Computed properties of SnSi7C8 (Cm)

The starting structure is that of SiC (F-43m), with 1/8 of the Si replaced by Sn in one ordered arrangement.

The geometry is from PBEsol (VASP, 520 eV cutoff) under symmetry constraints. Values from the machine-learned potential MACE-MPA-0+D3(BJ) follow a separate relaxation.

Computing times, on virtual CPUs of a shared server
Method | k-points | One run
PBEsol (VASP) | 8×8×8 | 3.1 min on 4 CPUs
MACE-MPA-0+D3(BJ) | n/a | under 1 s on 1 CPU
One run is the wall time to compute the 16-atom cell from scratch, at fixed geometry with those k-points, plus any analysis of its bands, orbitals and charges, which differs between methods.

The formation energy's elemental references include diamond-cubic C.

Band gap (eV): PBEsol gives 0.86
Formation energy (eV/atom): PBEsol gives −0.097, MACE-MPA-0+D3(BJ) gives −0.156
Volume per atom (Å³): PBEsol gives 10.95, MACE-MPA-0+D3(BJ) gives 10.96
Bulk modulus (GPa): MACE-MPA-0+D3(BJ) gives 211

In PBEsol the gap is indirect; the valence edge is mainly C p. The tight-binding model GFN1-xTB disagrees on the band gap, giving 1.83 eV.

At 0 K, MACE-MPA-0+D3(BJ) finds no imaginary vibration in a supercell of 64 atoms.

data_SnSi7C8
_symmetry_space_group_name_H-M 'Cm'
_symmetry_Int_Tables_number 8
_cell_length_a 13.691
_cell_length_b 3.137
_cell_length_c 10.427
_cell_angle_alpha 90
_cell_angle_beta 128.49
_cell_angle_gamma 90
loop_
_atom_site_label
_atom_site_fract_x
_atom_site_fract_y
_atom_site_fract_z
C1 0.004 0 0.9845
C2 0.2533 0 0.7537
C3 0.6237 0 0.8674
C4 0.4996 0 0.4991
C5 0.8782 0 0.6252
C6 0.7457 0 0.2518
C7 0.1401 0 0.399
C8 0.3534 0 0.119
Si1 0.2142 0 0.9002
Si2 0.4691 0 0.655
Si3 0.8447 0 0.7772
Si4 0.7239 0 0.4148
Si5 0.0961 0 0.5374
Si6 0.3384 0 0.2837
Si7 0.5966 0 0.0252
Sn1 0.9689 0 0.1569